Crystal record: TiTaAl2 (Amm2)

The starting structure is that of TiAl (P4/mmm), with 1/2 of the Ti replaced by Ta in one ordered arrangement.

Method
PBEsol: plane-wave DFT (VASP), gave the structure
PET-MAD-S 1.6: machine-learned potential, relaxed for itself

Computing times, on virtual CPUs of a shared server
Method | k-points | One run
PBEsol (VASP) | 11×5×5 | 3.9 min on 2 CPUs
PET-MAD-S 1.6 | n/a | under 1 s on 1 CPU
One run is the wall time to compute the 12-atom cell from scratch, at fixed geometry with those k-points, plus any analysis of its bands, orbitals and charges, which differs between methods.

The density of states is a broadened average over interpolated bands, and can be 20% or more from the value at the Fermi level itself. The k-mesh alone can make changes of about 3% in the density of states, so its trend here is hardly resolved.

Structure
Orthorhombic, Amm2 (No. 38), with a = 2.801 Å, b = 5.598 Å, c = 24.600 Å
Al 4d (0, 0.251, 0.2507), 4d (0, 0.250, 0.4150), 4d (0, 0.250, 0.0844)
Ti 2b (1/2, 0, 0.8319), 2b (1/2, 0, 0.3319), 2b (1/2, 0, 0.6686)
Ta 2b (1/2, 0, 0.4997), 2b (1/2, 0, 0.9993), 2b (1/2, 0, 0.1684)

Properties
Property | PBEsol | PET-MAD-S 1.6
Formation energy (eV/atom) | −0.321 | −0.369
Volume per atom (Å³) | 16.07 | 16.30
Bulk modulus (GPa) | n/a | 125
Density of states within 0.4 eV of E_F (states/eV per atom) | 0.65 | n/a

It has no band gap in PBEsol, and the states at the Fermi level are mainly Ti d and Ta d. The force field EAM has no result, as it relaxes the parent to another structure.

Stability
At 0 K, PET-MAD-S 1.6 finds no imaginary vibration in a supercell of 24 atoms.